Computed properties of Ru2Co3PtAl6 (P4/mmm)

The starting structure is that of RuCoAl2 (P4/mmm), with 1/3 of the Ru replaced by Pt in one ordered arrangement.

Our DFT code relaxed the cell in r2SCAN, with our DFT code's soft PAW datasets, plane waves to 500 eV, Gaussian smearing of 0.1 eV. A copy was also relaxed with the hybrid HSE06 (our DFT code) and PBEsol (our DFT code).

Computing times, on virtual CPUs of a shared AMD EPYC server
Method | k-points | One run
r2SCAN (our DFT code) | 11×11×2 | 2.4 min on 2 CPUs
PBEsol (our DFT code) | 11×11×2 | 2 min on 1 CPU
MN15-L (VASP) | 11×11×2 | not given
TPSS (VASP) | 11×11×2 | not given
HSE06 (our DFT code) | 10×10×2 | 91 s on 8 CPUs
HISS (our DFT code) | 10×10×2 | 77 s on 8 CPUs
One run is the wall time to compute the 12-atom cell from scratch, at fixed geometry with those k-points, plus any analysis of its bands, orbitals and charges, which differs between methods.

r2SCAN tends to overstate a metal's moments. HSE06 tends to make a metal's bands too wide and its moments too large, so a GGA is often nearer to measurement. The spins were started parallel, and another order may lie lower.

The crystal is tetragonal (P4/mmm). Its primitive cell in JSON:
{"lattice_angstrom": [[2.9479, 0.0, 0.0], [0.0, 2.9479, 0.0], [0.0, 0.0, 17.3216]], "species": ["Al", "Al", "Al", "Al", "Al", "Al", "Co", "Co", "Co", "Ru", "Ru", "Pt"], "fractional": [[0.0, 0.0, 0.0929], [0.0, 0.0, 0.9071], [0.0, 0.0, 0.419], [0.0, 0.0, 0.2499], [0.0, 0.0, 0.7501], [0.0, 0.0, 0.581], [0.5, 0.5, 0.834], [0.5, 0.5, 0.166], [0.5, 0.5, 0.5], [0.5, 0.5, 0.3338], [0.5, 0.5, 0.6662], [0.5, 0.5, 0.0]]}

Property | Method and value
Formation energy (eV/atom) | r2SCAN gives −0.682, PBEsol gives −0.675
Spin moment per atom (μB) | r2SCAN gives 0.06, HSE06 gives 0.25, PBEsol gives 0.03
Volume per atom (Å³) | r2SCAN gives 12.54, PBEsol gives 12.46
Bulk modulus (GPa) | r2SCAN gives 199, PBEsol gives 200

It has no band gap in r2SCAN, and the states at the Fermi level are mainly Ru d and Co d. It has none in HSE06 or HISS either.

At 0 K, PBEsol finds no imaginary vibration at the zone centre.